Relaxed structures: LaCuNb2O7Cl

In LaCuNb2O7Cl, every Cu atom was replaced by Fe, Co, Ni or Zn. Each began in the structure of LaCuNb2O7Cl, and the atoms and the lattice relaxed within its symmetry.

LaCuNb2O7Cl (P4/mmm), spin-polarized, unstable to distortion according to a learned potential, relaxed in r2SCAN (VASP):
{"group": "P4/mmm", "cell": {"a": 3.863, "c": 11.769}, "sites": [["Cl", "1b", 0, 0, 0.5], ["Cu", "1d", 0.5, 0.5, 0.5], ["La", "1a", 0, 0, 0], ["Nb", "2h", 0.5, 0.5, 0.1934], ["O", "1c", 0.5, 0.5, 0], ["O", "2h", 0.5, 0.5, 0.3444], ["O", "4i", 0, 0.5, 0.1557]]}

LaCuNb2O7Cl (P4/mmm), spin-polarized, unstable to distortion according to a learned potential, relaxed in PBEsol (VASP):
{"group": "P4/mmm", "cell": {"a": 3.852, "c": 11.663}, "sites": [["Cl", "1b", 0, 0, 0.5], ["Cu", "1d", 0.5, 0.5, 0.5], ["La", "1a", 0, 0, 0], ["Nb", "2h", 0.5, 0.5, 0.1922], ["O", "1c", 0.5, 0.5, 0], ["O", "2h", 0.5, 0.5, 0.3448], ["O", "4i", 0, 0.5, 0.1545]]}

LaFeNb2O7Cl (P4/mmm), spin-polarized, unstable to distortion according to a learned potential, relaxed in PBEsol (VASP):
{"group": "P4/mmm", "cell": {"a": 3.859, "c": 11.769}, "sites": [["Cl", "1b", 0, 0, 0.5], ["Fe", "1d", 0.5, 0.5, 0.5], ["La", "1a", 0, 0, 0], ["Nb", "2h", 0.5, 0.5, 0.1885], ["O", "1c", 0.5, 0.5, 0], ["O", "2h", 0.5, 0.5, 0.3419], ["O", "4i", 0, 0.5, 0.1528]]}

LaCoNb2O7Cl (P4/mmm), spin-polarized, unstable to distortion according to a learned potential, relaxed in PBEsol (VASP):
{"group": "P4/mmm", "cell": {"a": 3.846, "c": 11.757}, "sites": [["Cl", "1b", 0, 0, 0.5], ["Co", "1d", 0.5, 0.5, 0.5], ["La", "1a", 0, 0, 0], ["Nb", "2h", 0.5, 0.5, 0.1914], ["O", "1c", 0.5, 0.5, 0], ["O", "2h", 0.5, 0.5, 0.3438], ["O", "4i", 0, 0.5, 0.154]]}

LaNiNb2O7Cl (P4/mmm), spin-polarized, unstable to distortion according to a learned potential, relaxed in PBEsol (VASP) (doubtful):
{"group": "P4/mmm", "cell": {"a": 3.83, "c": 11.664}, "sites": [["Cl", "1b", 0, 0, 0.5], ["La", "1a", 0, 0, 0], ["Nb", "2h", 0.5, 0.5, 0.1938], ["Ni", "1d", 0.5, 0.5, 0.5], ["O", "1c", 0.5, 0.5, 0], ["O", "2h", 0.5, 0.5, 0.3468], ["O", "4i", 0, 0.5, 0.1553]]}

LaZnNb2O7Cl (P4/mmm), unstable to distortion according to a learned potential, relaxed in PBEsol (VASP):
{"group": "P4/mmm", "cell": {"a": 3.857, "c": 11.785}, "sites": [["Cl", "1b", 0, 0, 0.5], ["La", "1a", 0, 0, 0], ["Nb", "2h", 0.5, 0.5, 0.1901], ["O", "1c", 0.5, 0.5, 0], ["O", "2h", 0.5, 0.5, 0.3412], ["O", "4i", 0, 0.5, 0.1532], ["Zn", "1d", 0.5, 0.5, 0.5]]}
